Relaxed structures: SnSi4C5

One point defect at a time was put into SnSi4C5: Si vacancy (site 1 of 4); Sn-on-Si antisite (site 3 of 4). The perfect cell has 40 atoms. Its lattice was held, and the atoms relaxed.

A neutral Si vacancy (site 1 of 4) in SnSi4C5 (R3m), 40-atom cell, relaxed in PBEsol (VASP):
{"group": "R3m", "cell": {"a": 6.347, "c": 39.21}, "sites": [["C", "3a", 0, 0, 0.0024], ["C", "3a", 0, 0, 0.1304], ["C", "3a", 0, 0, 0.4027], ["C", "3a", 0, 0, 0.6104], ["C", "3a", 0, 0, 0.8602], ["C", "9b", 0.0003, 0.5002, 0.3994], ["C", "9b", 0.0006, 0.5003, 0.8603], ["C", "9b", 0.0009, 0.5004, 0.6054], ["C", "9b", 0.0659, 0.533, 0.0048], ["C", "9b", 0.1676, 0.3351, 0.4642], ["Si", "3a", 0, 0, 0.0506], ["Si", "3a", 0, 0, 0.179], ["Si", "3a", 0, 0, 0.4499], ["Si", "9b", 0, 0.5, 0.4483], ["Si", "9b", 0.0058, 0.5029, 0.0518], ["Si", "9b", 0.0063, 0.5032, 0.6518], ["Si", "9b", 0.1667, 0.3334, 0.5124], ["Sn", "3a", 0, 0, 0.9151], ["Sn", "9b", 0.1715, 0.343, 0.2501]]}

A neutral Sn-on-Si antisite (site 3 of 4) in SnSi4C5 (R3m), 40-atom cell, relaxed in PBEsol (VASP):
{"group": "R3m", "cell": {"a": 6.347, "c": 39.21}, "sites": [["C", "3a", 0, 0, 0.1083], ["C", "3a", 0, 0, 0.3606], ["C", "3a", 0, 0, 0.5029], ["C", "3a", 0, 0, 0.6255], ["C", "3a", 0, 0, 0.8999], ["C", "9b", 0.0001, 0.5001, 0.6308], ["C", "9b", 0.0012, 0.5006, 0.1068], ["C", "9b", 0.0014, 0.5007, 0.5028], ["C", "9b", 0.0029, 0.5015, 0.8992], ["C", "9b", 0.1801, 0.3603, 0.6961], ["Si", "3a", 0, 0, 0.1547], ["Si", "3a", 0, 0, 0.551], ["Si", "3a", 0, 0, 0.9482], ["Si", "9b", 0.0004, 0.5002, 0.1539], ["Si", "9b", 0.0005, 0.5003, 0.5506], ["Si", "9b", 0.0026, 0.5013, 0.6794], ["Si", "9b", 0.0028, 0.5014, 0.9472], ["Sn", "3a", 0, 0, 0.4163], ["Sn", "3a", 0, 0, 0.679], ["Sn", "9b", 0.1685, 0.337, 0.751]]}
